Relaxed structures: MoSe2

A uniaxial stress strained MoSe2 along [1-100]. Positive strain is tensile. The atoms and the rest of the lattice relaxed, so that the only stress is the imposed one.

MoSe2 (R3m), relaxed in optB86b-vdW (VASP):
{"group": "R3m", "cell": {"a": 3.305, "c": 19.499}, "sites": [["Mo", "3a", 0, 0, 0], ["Se", "3a", 0, 0, 0.2474], ["Se", "3a", 0, 0, 0.4193]]}

MoSe2 (R3m), +0.5% uniaxial strain along [1-100], relaxed in HSE06+D3 (VASP):
{"group": "Cm", "cell": {"a": 5.684, "b": 3.262, "c": 6.798, "beta": 106.11}, "sites": [["Mo", "2a", 0.4998, 0.5, 0], ["Se", "2a", 0.083, 0.5, 0.7475], ["Se", "2a", 0.2505, 0.5, 0.2524]]}

MoSe2 (R3m), +0.5% uniaxial strain along [1-100], relaxed in rVV10 (our DFT code):
{"group": "Cm", "cell": {"a": 5.849, "b": 3.356, "c": 6.806, "beta": 106.56}, "sites": [["Mo", "2a", 0.4998, 0.5, 0.0001], ["Se", "2a", 0.0812, 0.5, 0.742], ["Se", "2a", 0.2523, 0.5, 0.2578]]}

MoSe2 (R3m), +0.5% uniaxial strain along [1-100], relaxed in r2SCAN+D3(BJ) (our DFT code):
{"group": "Cm", "cell": {"a": 5.752, "b": 3.3, "c": 6.759, "beta": 106.4}, "sites": [["Mo", "2a", 0.4998, 0.5, 0], ["Se", "2a", 0.0822, 0.5, 0.7451], ["Se", "2a", 0.2513, 0.5, 0.2547]]}

MoSe2 (R3m), +0.5% uniaxial strain along [1-100], relaxed in optB86b-vdW (VASP):
{"group": "Cm", "cell": {"a": 5.753, "b": 3.301, "c": 6.765, "beta": 106.38}, "sites": [["Mo", "2a", 0.4997, 0.5, 0.0001], ["Se", "2a", 0.0813, 0.5, 0.7422], ["Se", "2a", 0.2522, 0.5, 0.2577]]}

MoSe2 (R3m), +0.5% uniaxial strain along [1-100], relaxed in LDA (SIESTA):
{"group": "Cm", "cell": {"a": 5.704, "b": 3.273, "c": 6.605, "beta": 106.65}, "sites": [["Mo", "2a", 0.4997, 0.5, 0.0001], ["Se", "2a", 0.0789, 0.5, 0.7352], ["Se", "2a", 0.2547, 0.5, 0.2647]]}

MoSe2 (R3m), +1% uniaxial strain along [1-100], relaxed in HSE06+D3 (VASP):
{"group": "Cm", "cell": {"a": 5.713, "b": 3.258, "c": 6.79, "beta": 106.13}, "sites": [["Mo", "2a", 0.4995, 0.5, 0], ["Se", "2a", 0.0836, 0.5, 0.7476], ["Se", "2a", 0.2502, 0.5, 0.2523]]}

MoSe2 (R3m), +1% uniaxial strain along [1-100], relaxed in rVV10 (our DFT code):
{"group": "Cm", "cell": {"a": 5.878, "b": 3.352, "c": 6.798, "beta": 106.58}, "sites": [["Mo", "2a", 0.4995, 0.5, 0.0001], ["Se", "2a", 0.0818, 0.5, 0.742], ["Se", "2a", 0.252, 0.5, 0.2578]]}

MoSe2 (R3m), +1% uniaxial strain along [1-100], relaxed in r2SCAN+D3(BJ) (our DFT code):
{"group": "Cm", "cell": {"a": 5.78, "b": 3.297, "c": 6.751, "beta": 106.42}, "sites": [["Mo", "2a", 0.4995, 0.5, 0], ["Se", "2a", 0.0828, 0.5, 0.7452], ["Se", "2a", 0.251, 0.5, 0.2547]]}

MoSe2 (R3m), +1% uniaxial strain along [1-100], relaxed in optB86b-vdW (VASP):
{"group": "Cm", "cell": {"a": 5.781, "b": 3.298, "c": 6.757, "beta": 106.4}, "sites": [["Mo", "2a", 0.4995, 0.5, 0.0001], ["Se", "2a", 0.0819, 0.5, 0.7422], ["Se", "2a", 0.252, 0.5, 0.2577]]}

MoSe2 (R3m), +1% uniaxial strain along [1-100], relaxed in LDA (SIESTA):
{"group": "Cm", "cell": {"a": 5.732, "b": 3.27, "c": 6.597, "beta": 106.67}, "sites": [["Mo", "2a", 0.4995, 0.5, 0.0001], ["Se", "2a", 0.0795, 0.5, 0.7352], ["Se", "2a", 0.2543, 0.5, 0.2647]]}

MoSe2 (R3m), +1.5% uniaxial strain along [1-100], relaxed in HSE06+D3 (VASP):
{"group": "Cm", "cell": {"a": 5.741, "b": 3.255, "c": 6.783, "beta": 106.16}, "sites": [["Mo", "2a", 0.4993, 0.5, 0], ["Se", "2a", 0.084, 0.5, 0.7476], ["Se", "2a", 0.25, 0.5, 0.2523]]}

MoSe2 (R3m), +1.5% uniaxial strain along [1-100], relaxed in rVV10 (our DFT code):
{"group": "Cm", "cell": {"a": 5.907, "b": 3.349, "c": 6.79, "beta": 106.61}, "sites": [["Mo", "2a", 0.4993, 0.5, 0.0001], ["Se", "2a", 0.0823, 0.5, 0.742], ["Se", "2a", 0.2518, 0.5, 0.2578]]}

MoSe2 (R3m), +1.5% uniaxial strain along [1-100], relaxed in r2SCAN+D3(BJ) (our DFT code):
{"group": "Cm", "cell": {"a": 5.809, "b": 3.293, "c": 6.744, "beta": 106.45}, "sites": [["Mo", "2a", 0.4993, 0.5, 0], ["Se", "2a", 0.0833, 0.5, 0.7452], ["Se", "2a", 0.2508, 0.5, 0.2547]]}

MoSe2 (R3m), +1.5% uniaxial strain along [1-100], relaxed in optB86b-vdW (VASP):
{"group": "Cm", "cell": {"a": 5.81, "b": 3.294, "c": 6.748, "beta": 106.43}, "sites": [["Mo", "2a", 0.4992, 0.5, 0.0001], ["Se", "2a", 0.0824, 0.5, 0.7422], ["Se", "2a", 0.2517, 0.5, 0.2577]]}

MoSe2 (R3m), +1.5% uniaxial strain along [1-100], relaxed in LDA (SIESTA):
{"group": "Cm", "cell": {"a": 5.76, "b": 3.266, "c": 6.589, "beta": 106.71}, "sites": [["Mo", "2a", 0.4992, 0.5, 0], ["Se", "2a", 0.08, 0.5, 0.7352], ["Se", "2a", 0.2541, 0.5, 0.2647]]}

MoSe2 (R3m), +1.5% uniaxial strain along [1-100], other dimensions held, relaxed in HSE06+D3 (VASP):
{"group": "Cm", "cell": {"a": 5.741, "b": 3.266, "c": 6.814, "beta": 106.31}, "sites": [["Mo", "2a", 0.4994, 0.5, 0], ["Se", "2a", 0.0832, 0.5, 0.7487], ["Se", "2a", 0.2506, 0.5, 0.2512]]}

MoSe2 (R3m), +1.5% uniaxial strain along [1-100], other dimensions held, relaxed in rVV10 (our DFT code):
{"group": "Cm", "cell": {"a": 5.907, "b": 3.36, "c": 6.823, "beta": 106.77}, "sites": [["Mo", "2a", 0.4994, 0.5, 0.0001], ["Se", "2a", 0.0814, 0.5, 0.7432], ["Se", "2a", 0.2525, 0.5, 0.2566]]}

MoSe2 (R3m), +1.5% uniaxial strain along [1-100], other dimensions held, relaxed in r2SCAN+D3(BJ) (our DFT code):
{"group": "Cm", "cell": {"a": 5.809, "b": 3.304, "c": 6.774, "beta": 106.61}, "sites": [["Mo", "2a", 0.4994, 0.5, 0], ["Se", "2a", 0.0824, 0.5, 0.7463], ["Se", "2a", 0.2514, 0.5, 0.2536]]}

MoSe2 (R3m), +1.5% uniaxial strain along [1-100], other dimensions held, relaxed in optB86b-vdW (VASP):
{"group": "Cm", "cell": {"a": 5.81, "b": 3.305, "c": 6.782, "beta": 106.59}, "sites": [["Mo", "2a", 0.4994, 0.5, 0.0001], ["Se", "2a", 0.0815, 0.5, 0.7434], ["Se", "2a", 0.2524, 0.5, 0.2564]]}

MoSe2 (R3m), +1.5% uniaxial strain along [1-100], other dimensions held, relaxed in LDA (SIESTA):
{"group": "Cm", "cell": {"a": 5.76, "b": 3.277, "c": 6.621, "beta": 106.86}, "sites": [["Mo", "2a", 0.4993, 0.5, 0], ["Se", "2a", 0.0792, 0.5, 0.7364], ["Se", "2a", 0.2547, 0.5, 0.2635]]}
